Crystal record: HfZr2Ni (P4/mmm)

This crystal was modelled from HfZr2Pd (P4/mmm) by replacing Pd by Ni.

Our DFT code relaxed the cell in r2SCAN, with our DFT code's soft PAW datasets, plane waves to 500 eV, Gaussian smearing of 0.1 eV. A copy was also relaxed with the hybrid HSE06 (our DFT code) and PBEsol (our DFT code).

Computing times, on virtual CPUs of a shared Intel Xeon server
Method | k-points | One run
r2SCAN (our DFT code) | 11×11×5 | 87 s on 1 CPU
PBEsol (our DFT code) | 11×11×5 | 3.2 min on 1 CPU
r2SCAN (our DFT code, second run) | 11×11×5 | 74 s on 1 CPU
HSE06 (our DFT code) | 9×9×4 | 2.1 min on 2 CPUs
HISS (our DFT code) | 9×9×4 | 2.3 min on 2 CPUs
RPA@r2SCAN (VASP) | n/a | not given
One run is the wall time to compute the 4-atom cell from scratch, at fixed geometry with those k-points, plus any analysis of its bands, orbitals and charges, which differs between methods. The RPA's time for a cell covers about twenty starts of its program, on the primitive cell and several k-meshes, which count as one run.

The properties listed below are for a state with no moment on Ni. HSE06 tends to make a metal's bands too wide and its moments too large, so a GGA is often nearer to measurement. The density of states is a broadened average over interpolated bands, and can be 20% or more from the value at the Fermi level itself.

The crystal is tetragonal (P4/mmm). Its primitive cell in POSCAR format:
HfZr2Ni
1.0
3.2011 0 0
0 3.2011 0
0 0 7.5431
Zr Ni Hf
2 1 1
Direct
0.5 0.5 0.2853
0.5 0.5 0.7147
0 0 0.5
0 0 0

At 0 K, r2SCAN finds no imaginary vibration at the zone centre, though the machine-learned potential SevenNet-0 finds it unstable, with imaginary vibration in a supercell of 64 atoms (down to 52i cm⁻¹). The RPA's numerical error is about 5 meV per atom in a crystal with a clear gap and 15 in one without, or at times three times that, so it doesn't resolve smaller differences. Its formation energies count from magnetic elements whose own energies can be 0.1 to 0.2 eV per atom off. In RPA@r2SCAN (VASP), at the r2SCAN geometry, this crystal's formation energy from the elements is −0.173 eV/atom.

Property | Method and value
Formation energy (eV/atom) | r2SCAN gives −0.169, HSE06 gives −0.142, PBEsol gives −0.208
Volume per atom (Å³) | r2SCAN gives 19.32, HSE06 gives 19.37, PBEsol gives 18.71
Bulk modulus (GPa) | HSE06 gives 119, PBEsol gives 124
Density of states at E_F (states/eV per atom) | r2SCAN gives 0.93, HSE06 gives 0.77, PBEsol gives 0.85
Shear modulus (GPa) | PBEsol gives 51
Debye temperature from elasticity (K) | PBEsol gives 293

It has no band gap in r2SCAN. It has none in HSE06 or HISS either. The machine-learned potential SevenNet-0 disagrees on the shear modulus, giving 11 GPa.